Relaxed structures: GeBiSb3Se7

In GeBiSb3Se7, one Sb atom in 12 (site 2 of 3) was replaced by Ti or Sn. All runs used one cell of 48 atoms, in which the atoms and the lattice relaxed.

Ti substituting for Sb (site 2 of 3) in GeBiSb3Se7 (P3m1), 1 in 12, spin-polarized, relaxed in r2SCAN+rVV10:
{"group": "P3m1", "cell": {"a": 8.066, "c": 22.559}, "sites": [["Bi", "1b", "1/3", "2/3", 0.9161], ["Bi", "3d", 0.3309, 0.1654, 0.9195], ["Ge", "1c", "2/3", "1/3", 0.49], ["Ge", "3d", 0.1703, 0.3405, 0.5016], ["Sb", "1a", 0, 0, 0.3404], ["Sb", "1b", "1/3", "2/3", 0.6485], ["Sb", "3d", 0.3296, 0.1648, 0.6551], ["Sb", "3d", 0.5003, 0.0006, 0.0881], ["Sb", "3d", 0.5013, 0.0025, 0.3453], ["Se", "1a", 0, 0, 0.5697], ["Se", "1a", 0, 0, 0.8466], ["Se", "1b", "1/3", "2/3", 0.1559], ["Se", "1b", "1/3", "2/3", 0.4292], ["Se", "1c", "2/3", "1/3", 0.0044], ["Se", "1c", "2/3", "1/3", 0.277], ["Se", "1c", "2/3", "1/3", 0.7221], ["Se", "3d", 0.0038, 0.5019, 0.8474], ["Se", "3d", 0.0073, 0.5037, 0.5692], ["Se", "3d", 0.1561, 0.3123, 0.0085], ["Se", "3d", 0.165, 0.3299, 0.7212], ["Se", "3d", 0.1653, 0.3307, 0.2762], ["Se", "3d", 0.3103, 0.1552, 0.1464], ["Se", "3d", 0.3397, 0.1699, 0.4284], ["Ti", "1a", 0, 0, 0.0792]]}

Ti substituting for Sb (site 2 of 3) in GeBiSb3Se7 (P3m1), 1 in 12, spin-polarized, relaxed in rVV10:
{"group": "P3m1", "cell": {"a": 8.252, "c": 22.41}, "sites": [["Bi", "1b", "1/3", "2/3", 0.9138], ["Bi", "3d", 0.331, 0.1655, 0.9171], ["Ge", "1c", "2/3", "1/3", 0.498], ["Ge", "3d", 0.1674, 0.3347, 0.4991], ["Sb", "1a", 0, 0, 0.3407], ["Sb", "1b", "1/3", "2/3", 0.6568], ["Sb", "3d", 0.3328, 0.1664, 0.6571], ["Sb", "3d", 0.5006, 0.0011, 0.3407], ["Sb", "3d", 0.5008, 0.0015, 0.0899], ["Se", "1a", 0, 0, 0.5717], ["Se", "1a", 0, 0, 0.8424], ["Se", "1b", "1/3", "2/3", 0.1583], ["Se", "1b", "1/3", "2/3", 0.4273], ["Se", "1c", "2/3", "1/3", 0.0035], ["Se", "1c", "2/3", "1/3", 0.2715], ["Se", "1c", "2/3", "1/3", 0.7267], ["Se", "3d", 0.0003, 0.5002, 0.5717], ["Se", "3d", 0.0031, 0.5016, 0.8438], ["Se", "3d", 0.1555, 0.311, 0.0094], ["Se", "3d", 0.1661, 0.3321, 0.2718], ["Se", "3d", 0.1667, 0.3334, 0.7267], ["Se", "3d", 0.3033, 0.1517, 0.149], ["Se", "3d", 0.3343, 0.1671, 0.4273], ["Ti", "1a", 0, 0, 0.0784]]}

Sn substituting for Sb (site 2 of 3) in GeBiSb3Se7 (P3m1), 1 in 12, relaxed in r2SCAN+rVV10:
{"group": "P3m1", "cell": {"a": 8.07, "c": 22.537}, "sites": [["Bi", "1b", "1/3", "2/3", 0.9175], ["Bi", "3d", 0.333, 0.1665, 0.9165], ["Ge", "1c", "2/3", "1/3", 0.4919], ["Ge", "3d", 0.1695, 0.3391, 0.5014], ["Sb", "1a", 0, 0, 0.3413], ["Sb", "1b", "1/3", "2/3", 0.6496], ["Sb", "3d", 0.3307, 0.1653, 0.6549], ["Sb", "3d", 0.5011, 0.0023, 0.3455], ["Sb", "3d", 0.5013, 0.0026, 0.0882], ["Se", "1a", 0, 0, 0.569], ["Se", "1a", 0, 0, 0.8446], ["Se", "1b", "1/3", "2/3", 0.1561], ["Se", "1b", "1/3", "2/3", 0.429], ["Se", "1c", "2/3", "1/3", 0.0044], ["Se", "1c", "2/3", "1/3", 0.2766], ["Se", "1c", "2/3", "1/3", 0.7219], ["Se", "3d", 0.0008, 0.5004, 0.8446], ["Se", "3d", 0.0064, 0.5032, 0.5688], ["Se", "3d", 0.1652, 0.3305, 0.7211], ["Se", "3d", 0.1657, 0.3315, 0.2765], ["Se", "3d", 0.166, 0.3319, 0.0033], ["Se", "3d", 0.3363, 0.1681, 0.1551], ["Se", "3d", 0.3388, 0.1694, 0.4286], ["Sn", "1a", 0, 0, 0.0844]]}

Sn substituting for Sb (site 2 of 3) in GeBiSb3Se7 (P3m1), 1 in 12, relaxed in rVV10:
{"group": "P3m1", "cell": {"a": 8.268, "c": 22.432}, "sites": [["Bi", "1b", "1/3", "2/3", 0.9155], ["Bi", "3d", 0.3331, 0.1665, 0.9145], ["Ge", "1c", "2/3", "1/3", 0.4981], ["Ge", "3d", 0.1671, 0.3342, 0.4997], ["Sb", "1a", 0, 0, 0.3404], ["Sb", "1b", "1/3", "2/3", 0.6567], ["Sb", "3d", 0.333, 0.1665, 0.6578], ["Sb", "3d", 0.5003, 0.0007, 0.3412], ["Sb", "3d", 0.5012, 0.0025, 0.0894], ["Se", "1a", 0, 0, 0.571], ["Se", "1a", 0, 0, 0.841], ["Se", "1b", "1/3", "2/3", 0.1585], ["Se", "1b", "1/3", "2/3", 0.4272], ["Se", "1c", "2/3", "1/3", 0.0035], ["Se", "1c", "2/3", "1/3", 0.2714], ["Se", "1c", "2/3", "1/3", 0.7267], ["Se", "3d", 0, 0.5, 0.8412], ["Se", "3d", 0.0011, 0.5005, 0.571], ["Se", "3d", 0.1665, 0.3329, 0.2717], ["Se", "3d", 0.1665, 0.333, 0.0024], ["Se", "3d", 0.1666, 0.3332, 0.7267], ["Se", "3d", 0.3343, 0.1672, 0.4271], ["Se", "3d", 0.338, 0.169, 0.1583], ["Sn", "1a", 0, 0, 0.0867]]}
